Tetragonal Ca2SbBr from first principles

Ca2SbBr was derived from Sr2SbBr (P4/mmm) by replacing Sr by Ca.

The geometry is from r2SCAN (VASP, 520 eV cutoff) under symmetry constraints. Single-point runs followed with the hybrid HSE06 (VASP). Values from PBEsol (VASP) and the machine-learned potential MACE-MPA-0 follow a separate relaxation.

Computing times, on virtual CPUs of a shared Intel Xeon server
Method | k-points | One run
r2SCAN (VASP) | 8×8×6 | 3 min on 1 CPU
PBEsol (VASP) | 8×8×6 | 91 s on 1 CPU
r2SCAN+rVV10 (VASP) | 8×8×6 | 6.5 min on 1 CPU
HSE06 (VASP) | 8×8×6 | 8 min on 16 CPUs
revM11 (VASP) | 5×5×3 | 6.9 min on 6 CPUs
MACE-MPA-0 | n/a | under 1 s on 1 CPU
One run is the wall time to compute the 4-atom cell from scratch, at fixed geometry with those k-points, plus any analysis of its bands, orbitals and charges, which differs between methods. HSE06 (VASP) takes its exact exchange from every second k-point along each axis.

Spin-orbit coupling is left out of the properties listed below, though the crystal holds Sb. The formation energy's elemental references include the Br2 molecule.

The crystal is tetragonal (P4/mmm). Its primitive cell in JSON:
{"lattice_angstrom": [[4.4954, 0.0, 0.0], [0.0, 4.4954, 0.0], [0.0, 0.0, 6.1255]], "species": ["Br", "Ca", "Ca", "Sb"], "fractional": [[0.5, 0.5, 0.0], [0.0, 0.0, 0.0], [0.5, 0.5, 0.5], [0.0, 0.0, 0.5]]}

At 0 K, r2SCAN finds no imaginary vibration at the zone centre.

Property | Method and value
Band gap (eV) | r2SCAN gives 0.32, HSE06 gives 0.74, PBEsol gives 0.00
Formation energy (eV/atom) | r2SCAN gives −1.638, PBEsol gives −1.435, MACE-MPA-0 gives −1.433
Volume per atom (Å³) | r2SCAN gives 30.95, PBEsol gives 29.69, MACE-MPA-0 gives 31.14
Bulk modulus (GPa) | PBEsol gives 36, MACE-MPA-0 gives 36
Harmonic-mean electron mass (m_e) | r2SCAN gives 0.181
Harmonic-mean hole mass (m_e) | r2SCAN gives 0.17
Shear modulus (GPa) | PBEsol gives 22, MACE-MPA-0 gives 22

In r2SCAN the gap is direct; the valence edge is mainly Sb p; the conduction edge is mainly Ca d. revM11 typically makes a semiconductor's gap 4.3 eV too wide. The hybrid revM11 in the program VASP disagrees on the band gap, giving 4.81 eV.